Crystal record: MnCo2Ni (I-4m2)

This crystal was built from WCo2Ni (I-4m2) by replacing W by Mn.

How was it computed?
We optimised the atoms and lattice with plane-wave r2SCAN in VASP, keeping the symmetry. For comparison we relaxed it with PBEsol (VASP) and the machine-learned potential SevenNet-l3i5.

Computing times, on virtual CPUs of a shared Intel Xeon server
Method | k-points | One run
r2SCAN (VASP) | 15×15×15 | not given
PBEsol (VASP) | 15×15×15 | not given
SevenNet-l3i5 | n/a | under 1 s on 1 CPU
PBEsol+DMFT (w2dynamics) | 20×20×20 | 11 min on 16 CPUs
One run is the wall time to compute the 4-atom cell from scratch, at fixed geometry with those k-points, plus any analysis of its bands, orbitals and charges, which differs between methods. DMFT's k-points and times are for primitive cells, which can have fewer atoms, and one run covers its bands and all the iterations of its loop.

r2SCAN tends to overstate a metal's moments. The formation energy's elemental references include antiferromagnetic fcc Mn. The Fermi velocity is from interpolated bands, which at times puts it 10 to 20% too low. The density of states is a broadened average over interpolated bands, and can be 20% or more from the value at the Fermi level itself. Bulk MnCo2Ni was computed with parallel spins. At its relaxed geometry under PBEsol, the lower of two antiparallel starts ends within 15 meV per magnetic atom, so the true order is left open. That test may not hold for r2SCAN, which finds much larger moments.

Where are the atoms?
The crystal is tetragonal (I-4m2). Its primitive cell in extended XYZ format, in Å:
4
Lattice="-1.776 1.776 3.6455 1.776 -1.776 3.6455 1.776 1.776 -3.6455" pbc="T T T"
Co 0 0 3.645
Co 1.776 0 1.823
Ni 0 1.776 1.823
Mn 0 0 0

What does the calculation predict?
Property | r2SCAN | PBEsol | SevenNet-l3i5
Formation energy (eV/atom) | −0.043 | 0.033 | −0.014
Spin moment per atom (μB) | 1.95 | 0.93 | n/a
Volume per atom (Å³) | 11.50 | 10.30 | 11.00
Bulk modulus (GPa) | n/a | n/a | 189
Density of states at E_F (states/eV per atom) | 0.78 | 1.40 | n/a
Mean Fermi velocity (10⁵ m/s) | 3.1 | 1.9 | n/a

It has no band gap in r2SCAN, and the states at the Fermi level are mainly Co d and Ni d. Dynamical mean-field theory (PBEsol+DMFT in w2dynamics; U = 7.3 eV and J = 0.88 eV on Co d; U = 6 eV and J = 0.76 eV on Mn d; U = 8.5 eV and J = 0.93 eV on Ni d) describes the paramagnet at 600 K. Such results depend on U and J. The paramagnet is a metal whose carriers scatter off the localised d electrons of Mn, so no mass enhancement is given. It has unscreened d moments of up to 3.1 μB.

What is known of its stability?
At 0 K, SevenNet-l3i5 finds no imaginary vibration in a supercell of 32 atoms.